Relaxed structures: RbMg4Bi3

In RbMg4Bi3, every Mg atom was replaced by Cu, Cd or Hg. Each began in the structure of RbMg4Bi3, and the atoms and the lattice relaxed within its symmetry.

RbMg4Bi3 (P4/mmm), relaxed in LDA (VASP):
{"group": "P4/mmm", "cell": {"a": 4.711, "c": 11.035}, "sites": [["Bi", "1b", 0, 0, 0.5], ["Bi", "2h", 0.5, 0.5, 0.1825], ["Mg", "4i", 0, 0.5, 0.3316], ["Rb", "1a", 0, 0, 0]]}

RbCu4Bi3 (P4/mmm), relaxed in PBEsol (GPAW):
{"group": "P4/mmm", "cell": {"a": 3.669, "c": 13.643}, "sites": [["Bi", "1b", 0, 0, 0.5], ["Bi", "2h", 0.5, 0.5, 0.2011], ["Cu", "4i", 0, 0.5, 0.3472], ["Rb", "1a", 0, 0, 0]]}

RbCd4Bi3 (P4/mmm), unstable to distortion according to a learned potential, relaxed in PBEsol (GPAW):
{"group": "P4/mmm", "cell": {"a": 4.809, "c": 10.932}, "sites": [["Bi", "1b", 0, 0, 0.5], ["Bi", "2h", 0.5, 0.5, 0.1717], ["Cd", "4i", 0, 0.5, 0.329], ["Rb", "1a", 0, 0, 0]]}

RbHg4Bi3 (P4/mmm), relaxed in PBEsol (GPAW):
{"group": "P4/mmm", "cell": {"a": 5.618, "c": 8.111}, "sites": [["Bi", "1b", 0, 0, 0.5], ["Bi", "2h", 0.5, 0.5, 0.187], ["Hg", "4i", 0, 0.5, 0.3165], ["Rb", "1a", 0, 0, 0]]}

RbHg4Bi3 (P4/mmm), relaxed in LDA (VASP):
{"group": "P4/mmm", "cell": {"a": 5.565, "c": 7.932}, "sites": [["Bi", "1b", 0, 0, 0.5], ["Bi", "2h", 0.5, 0.5, 0.1896], ["Hg", "4i", 0, 0.5, 0.315], ["Rb", "1a", 0, 0, 0]]}
